Relaxed structures: WMo2AlN4

Films of WMo2AlN4 with (010) faces were cut to different thicknesses. Each has the bulk's composition, and bare surfaces. Indices refer to the conventional cell of the ordered crystal (Cm). The in-plane lattice was held at the bulk's, and all atoms relaxed.

The (010) surface of WMo2AlN4 (Cm), 6.2 Å film, relaxed in PBE:
32
Lattice="11.0969 0.0031 0 -0.2504 5.843 0 0 0 17.6312" pbc="T T F"
N 0.093 0.673 6.541
N 2.73 5.075 6.489
Al 1.881 0.647 6.64
N 8.158 4.956 6.646
N 5.636 1.154 6.674
N 0.105 3.371 6.981
W 10.081 4.942 7.027
Mo 7.524 0.783 7.107
Mo 4.519 5.267 7.101
N 2.569 1.866 7.817
Mo 1.923 3.784 7.99
N 5.597 3.847 8.017
Mo 10.222 1.97 8.059
W 4.537 2.164 8.069
Al 7.47 4.007 8.121
N 8.179 2.26 8.208
N 2.505 5.18 9.423
Al 2.047 1.084 9.51
N 0.173 0.924 9.615
Mo 7.597 0.864 9.641
Mo 4.549 4.89 9.572
W 9.96 5.087 9.563
N 7.992 4.789 9.815
Mo 10.192 2.347 10.53
Mo 1.851 3.703 10.524
W 4.658 2.019 10.604
N 5.779 0.451 10.651
N 2.735 2.033 10.985
Al 7.305 3.57 10.992
N -0.038 4.074 10.957
N 8.404 2.155 11.143
N 5.516 3.596 11.09
